Relaxed structures: Mg2Cd2ZnTe5

One point defect at a time was put into Mg2Cd2ZnTe5: Mg-on-Zn antisite; Cd vacancy (site 2 of 2); Cu interstitial. The perfect cell has 40 atoms. Its lattice was held, and the atoms relaxed.

A neutral Mg-on-Zn antisite in Mg2Cd2ZnTe5 (Cm), 40-atom cell, relaxed in r2SCAN:
40
Lattice="9.095 0 -0.0001 4.5475 7.8765 -0.0001 -4.5476 -2.6256 18.5975" pbc="T T T"
Te 9.095 2.626 0.934
Te 4.548 2.639 0.974
Te 6.81 6.557 0.974
Te 11.381 6.557 0.974
Mg 9.095 2.626 3.723
Mg 4.548 2.634 3.767
Mg 6.814 6.56 3.767
Mg 11.376 6.56 3.766
Te 2.266 1.318 4.662
Te 6.83 1.318 4.662
Te 9.095 5.242 4.662
Te 4.548 5.251 4.709
Cd 2.258 1.323 7.491
Cd 6.838 1.323 7.49
Cd 9.096 5.233 7.491
Cd 4.548 5.251 7.542
Te 4.548 0 8.428
Te 0.001 0.005 8.536
Te 2.27 3.936 8.536
Te 6.826 3.936 8.536
Zn 0 -0.004 11.185
Mg 4.547 0 11.196
Zn 2.276 3.94 11.185
Zn 6.818 3.94 11.185
Te -2.201 -1.355 12.005
Te 2.2 -1.356 12.005
Te 0 2.625 11.961
Te 4.547 2.71 12.005
Mg -2.254 -1.325 14.803
Mg 2.252 -1.325 14.803
Mg -0.001 2.625 14.765
Mg 4.546 2.649 14.803
Te 2.271 1.313 15.695
Te 6.821 1.313 15.695
Te 9.094 5.249 15.695
Te 4.547 5.251 15.771
Cd 2.27 1.315 18.524
Cd 6.825 1.315 18.524
Cd 9.095 5.247 18.524
Cd 0 -2.625 18.595

A neutral Mg-on-Zn antisite in Mg2Cd2ZnTe5 (Cm), 40-atom cell, relaxed in PBEsol:
40
Lattice="9.0279 0.0003 -0.0016 4.5142 7.8183 -0.0016 -4.5174 -2.6081 18.4618" pbc="T T T"
Cd 4.514 0 0.008
Te 9.028 2.607 0.91
Te 4.515 2.622 0.957
Te 6.759 6.508 0.956
Te 11.299 6.508 0.955
Mg 4.514 2.615 3.739
Mg 9.028 2.606 3.688
Mg 6.763 6.51 3.738
Mg 11.292 6.511 3.737
Te 2.247 1.308 4.642
Te 6.781 1.309 4.641
Te 9.028 5.201 4.64
Te 4.514 5.212 4.692
Cd 2.24 1.312 7.441
Cd 6.787 1.312 7.44
Cd 9.027 5.193 7.44
Cd 4.513 5.212 7.495
Te 4.513 0 8.357
Te -0.001 0.005 8.468
Te 2.252 3.906 8.467
Te 6.775 3.906 8.467
Zn -0.002 -0.002 11.096
Mg 4.511 -0.001 11.116
Zn 2.255 3.908 11.096
Zn 6.768 3.908 11.095
Te -2.176 -1.353 11.905
Te 2.171 -1.353 11.905
Te -0.002 2.605 11.854
Te 4.512 2.701 11.903
Mg -0.004 2.603 14.648
Mg -2.238 -1.319 14.692
Mg 2.23 -1.318 14.691
Mg 4.51 2.63 14.69
Te 2.251 1.302 15.589
Te 6.768 1.302 15.588
Te 9.024 5.208 15.587
Te 4.511 5.21 15.674
Cd 2.249 1.304 18.388
Cd 6.772 1.304 18.388
Cd 9.025 5.205 18.386

A neutral Cd vacancy (site 2 of 2) in Mg2Cd2ZnTe5 (Cm), 40-atom cell, relaxed in r2SCAN:
39
Lattice="9.095 0 -0.0001 4.5475 7.8765 -0.0001 -4.5476 -2.6256 18.5975" pbc="T T T"
Te 4.548 2.626 0.967
Te 9.096 2.633 0.998
Te 6.828 6.561 0.998
Te 11.365 6.561 0.998
Mg 4.551 2.627 3.794
Mg 9.098 2.737 3.833
Mg 6.919 6.51 3.833
Mg 11.276 6.51 3.833
Te 2.267 1.309 4.705
Te 6.834 1.309 4.704
Te 4.551 5.264 4.704
Te 9.098 5.253 4.941
Cd 2.338 1.35 7.548
Cd 6.759 1.35 7.548
Cd 4.549 5.178 7.548
Te 4.548 -0.175 8.464
Te 0.001 0 8.506
Te 2.122 4.027 8.464
Te 6.975 4.027 8.465
Zn 4.545 -0.008 11.078
Zn 2.266 3.94 11.078
Zn 6.823 3.939 11.078
Zn -0.002 -0.001 11.151
Te -2.278 -1.315 11.949
Te 2.274 -1.316 11.949
Te -0.002 2.627 11.949
Te 4.545 2.624 11.896
Mg 4.545 2.624 14.729
Mg -2.281 -1.317 14.767
Mg 2.276 -1.316 14.767
Mg -0.002 2.629 14.767
Te 2.277 1.315 15.694
Te 6.814 1.315 15.694
Te 4.545 5.244 15.694
Te 9.092 5.249 15.726
Cd 2.282 1.318 18.54
Cd 6.814 1.318 18.54
Cd 4.549 5.242 18.54
Cd 9.096 5.252 18.577

A neutral Cd vacancy (site 2 of 2) in Mg2Cd2ZnTe5 (Cm), 40-atom cell, relaxed in PBEsol:
39
Lattice="9.0279 0.0003 -0.0016 4.5142 7.8183 -0.0016 -4.5174 -2.6081 18.4618" pbc="T T T"
Cd 0.001 0.001 0.005
Te 4.516 2.607 0.946
Te 9.029 2.62 0.993
Te 6.784 6.51 0.993
Te 11.276 6.51 0.991
Mg 4.516 2.607 3.768
Mg 9.03 2.746 3.818
Mg 6.893 6.447 3.818
Mg 11.168 6.448 3.816
Te 2.244 1.296 4.689
Te 6.789 1.296 4.689
Te 4.517 5.231 4.689
Te 9.032 5.215 5.032
Cd 2.332 1.346 7.51
Cd 6.694 1.346 7.509
Cd 4.513 5.125 7.509
Te 4.513 -0.219 8.37
Te 0 0 8.431
Te 2.067 4.018 8.37
Te 6.959 4.018 8.371
Zn 4.509 -0.013 10.969
Zn 2.243 3.911 10.969
Zn 6.774 3.911 10.968
Zn -0.004 -0.002 11.06
Te -2.266 -1.308 11.839
Te 2.257 -1.308 11.838
Te -0.004 2.609 11.838
Te 4.509 2.603 11.761
Mg -2.27 -1.31 14.649
Mg 2.26 -1.311 14.649
Mg -0.005 2.613 14.649
Mg 4.509 2.603 14.586
Te 2.261 1.305 15.586
Te 6.758 1.306 15.586
Te 4.51 5.199 15.586
Te 9.024 5.21 15.639
Cd 2.264 1.307 18.401
Cd 6.76 1.307 18.401
Cd 4.511 5.2 18.401

A neutral Cu interstitial in Mg2Cd2ZnTe5 (Cm), 40-atom cell, relaxed in r2SCAN:
41
Lattice="9.095 0 -0.0001 4.5475 7.8765 -0.0001 -4.5476 -2.6256 18.5975" pbc="T T T"
Te 4.448 2.568 0.931
Te 11.35 6.553 0.933
Te 9.015 2.704 0.958
Te 6.849 6.455 0.958
Cu 9.13 5.271 1.926
Mg 4.483 2.588 3.727
Mg 9.032 2.609 3.748
Mg 6.775 6.517 3.748
Mg 11.336 6.545 3.73
Te 2.209 1.275 4.631
Te 6.76 1.289 4.641
Te 4.496 5.21 4.641
Te 9.063 5.232 4.692
Cd 2.201 1.271 7.472
Cd 6.765 1.284 7.482
Cd 4.494 5.217 7.482
Cd 9.06 5.231 7.605
Te -0.066 -0.038 8.478
Te 4.485 0 8.504
Te 2.243 3.884 8.504
Te 6.758 3.902 8.497
Zn -0.062 -0.036 11.135
Zn 4.486 -0.027 11.162
Zn 2.219 3.899 11.162
Zn 6.751 3.898 11.156
Te -2.333 -1.347 11.893
Te 2.204 -1.348 11.889
Te -0.065 2.583 11.889
Te 4.484 2.589 11.931
Mg -2.359 -1.362 14.682
Mg 2.189 -1.362 14.677
Mg -0.085 2.577 14.677
Mg 4.472 2.582 14.719
Te 2.188 1.263 15.623
Te 6.745 1.262 15.638
Te 4.465 5.21 15.638
Te 9.009 5.201 15.576
Cd -4.46 -2.575 18.425
Cd 2.132 1.231 18.427
Cd 6.784 1.305 18.447
Cd 4.522 5.223 18.447

A neutral Cu interstitial in Mg2Cd2ZnTe5 (Cm), 40-atom cell, relaxed in PBEsol:
41
Lattice="9.0279 0.0003 -0.0016 4.5142 7.8183 -0.0016 -4.5174 -2.6081 18.4618" pbc="T T T"
Te 4.378 2.528 0.913
Te 8.923 2.713 0.941
Te 6.811 6.371 0.941
Te 11.316 6.533 0.906
Cu 9.126 5.269 1.896
Mg 4.444 2.566 3.697
Mg 8.957 2.592 3.718
Mg 6.723 6.461 3.718
Mg 11.251 6.495 3.69
Te 2.184 1.261 4.609
Te 6.704 1.277 4.623
Te 4.458 5.168 4.623
Te 8.997 5.194 4.665
Cd 2.178 1.257 7.419
Cd 6.712 1.273 7.432
Cd 4.458 5.177 7.432
Cd 8.995 5.193 7.547
Te -0.07 -0.04 8.416
Te 4.448 0.001 8.437
Te 2.224 3.851 8.437
Te 6.709 3.873 8.425
Zn -0.063 -0.036 11.053
Zn 4.45 -0.03 11.076
Zn 2.199 3.869 11.076
Zn 6.698 3.867 11.063
Te -2.319 -1.339 11.792
Te 2.187 -1.342 11.786
Te -0.069 2.565 11.786
Te 4.448 2.568 11.825
Mg -2.345 -1.354 14.574
Mg 2.168 -1.363 14.565
Mg -0.096 2.559 14.565
Mg 4.435 2.56 14.605
Te 2.16 1.247 15.505
Te 6.687 1.251 15.541
Te 4.427 5.166 15.541
Te 8.942 5.162 15.493
Cd -4.366 -2.521 18.31
Cd 2.068 1.194 18.276
Cd 6.712 1.319 18.326
Cd 4.498 5.153 18.326
